Relaxed structures: Na6AsPSe8

One point defect at a time was put into Na6AsPSe8: Na vacancy (site 1 of 4); Na vacancy (site 3 of 4). The perfect cell has 32 atoms. Its lattice was held, and the atoms relaxed.

A neutral Na vacancy (site 1 of 4) in Na6AsPSe8 (P-4), 32-atom cell, relaxed in PBEsol (VASP):
31
Lattice="7.2508 -7.2508 0 7.2508 7.2508 0 -7.2508 0 7.2878" pbc="T T T"
Na 7.246 -7.224 0.013
As 10.871 -3.533 0.001
Na 7.256 -0.027 0.013
As 10.881 3.533 0.001
Na 7.251 3.625 0.037
Na 3.625 0 0.166
Na 10.876 0 0.28
Se 9.446 2.253 1.339
Se 5.056 4.997 1.339
Se 5.018 -2.393 1.357
Se 2.233 2.393 1.357
Se 1.314 -1.279 2.345
Se 5.937 1.279 2.345
Se 5.911 -6.051 2.384
Se 8.59 -1.199 2.384
Na 7.251 -3.625 3.438
Na 3.173 -3.588 3.656
P -0.017 -0.069 3.652
P 7.268 0.069 3.652
Na 4.078 3.588 3.656
Na 3.625 0 3.819
Na -3.625 0 3.856
Se 6.039 -1.286 4.92
Se 1.212 1.286 4.92
Se 1.283 -5.908 4.967
Se -1.283 -1.343 4.967
Se -2.35 2.327 5.895
Se 2.35 4.924 5.895
Se 2.324 -2.065 5.988
Se 4.927 2.065 5.988
Na 0 -3.625 6.732

A neutral Na vacancy (site 3 of 4) in Na6AsPSe8 (P-4), 32-atom cell, relaxed in PBEsol (VASP):
{"group": "I-4", "cell": {"a": 10.254, "c": 14.576}, "sites": [["As", "4f", 0, 0.5, 0.5068], ["Na", "2b", 0, 0, 0.5], ["Na", "2c", 0, 0.5, 0.25], ["Na", "2d", 0, 0.5, 0.75], ["Na", "8g", 0.2227, 0.7773, 0.0009], ["Na", "8g", 0.2493, 0.7495, 0.2511], ["P", "4e", 0, 0, 0.2446], ["Se", "8g", 0.0005, 0.687, 0.4136], ["Se", "8g", 0.0005, 0.8197, 0.1595], ["Se", "8g", 0.0007, 0.8248, 0.665], ["Se", "8g", 0.0007, 0.6849, 0.8981]]}
